Relaxed structures: CuBiTeSe

Films of CuBiTeSe with (010) faces were cut to different thicknesses. Each has the bulk's composition, and bare surfaces. Indices refer to the conventional cell of the ordered crystal (Pmc21). The in-plane lattice was held at the bulk's, and all atoms relaxed.

CuBiTeSe (Pmc21), relaxed in PBE (GPAW):
{"group": "Pmc2_1", "cell": {"a": 4.25, "b": 4.369, "c": 12.632}, "sites": [["Bi", "2a", 0, 0.4405, 0.5676], ["Cu", "2b", 0.5, 0.2723, 0.825], ["Se", "2a", 0, 0.1449, 0.9077], ["Te", "2b", 0.5, 0.2561, 0.1998]]}

The (010) surface of CuBiTeSe (Pmc21), 4.4 Å film, relaxed in PBE (GPAW):
8
Lattice="12.6304 0 0 0 4.2496 0 0 0 16.0782" pbc="T T F"
Te 10.451 2.125 6.233
Se 1.377 0 7.502
Cu 8.343 2.125 7.698
Bi 5.09 0 8.048
Bi 11.405 0 8.03
Cu 2.028 2.125 8.38
Se 7.693 0 8.576
Te 4.136 2.125 9.845

The (010) surface of CuBiTeSe (Pmc21), 8.7 Å film, relaxed in PBE (GPAW):
16
Lattice="12.6304 0 0 0 4.2496 0 0 0 20.4379" pbc="T T F"
Se 1.096 0 6.482
Te 9.903 2.125 6.948
Cu 1.892 2.125 7.244
Bi 5.837 0 7.899
Bi 11.605 0 8.138
Te 3.945 2.125 8.829
Cu 8.649 2.125 9.215
Se 7.594 0 9.911
Se 1.279 0 10.527
Cu 2.334 2.125 11.223
Te 10.261 2.125 11.609
Bi 5.29 0 12.3
Bi 12.152 0 12.539
Cu 8.207 2.125 13.194
Te 3.588 2.125 13.49
Se 7.411 0 13.956

The (010) surface of CuBiTeSe (Pmc21), 13.1 Å film, relaxed in PBE (GPAW):
24
Lattice="12.6304 0 0 0 4.2496 0 0 0 24.7975" pbc="T T F"
Se 1.12 0 6.464
Te 9.984 2.125 6.815
Cu 1.882 2.125 7.254
Bi 5.646 0 7.856
Bi 11.615 0 8.094
Te 3.848 2.125 8.928
Cu 8.64 2.125 9.016
Se 7.584 0 9.697
Se 1.21 0 10.697
Cu 2.255 2.125 11.298
Te 10.112 2.125 11.395
Bi 5.572 0 12.236
Bi 11.887 0 12.561
Te 3.797 2.125 13.403
Cu 8.57 2.125 13.5
Se 7.525 0 14.1
Se 1.269 0 15.101
Cu 2.325 2.125 15.781
Te 10.163 2.125 15.87
Bi 5.3 0 16.704
Bi 11.961 0 16.941
Cu 8.197 2.125 17.543
Te 3.668 2.125 17.983
Se 7.435 0 18.333
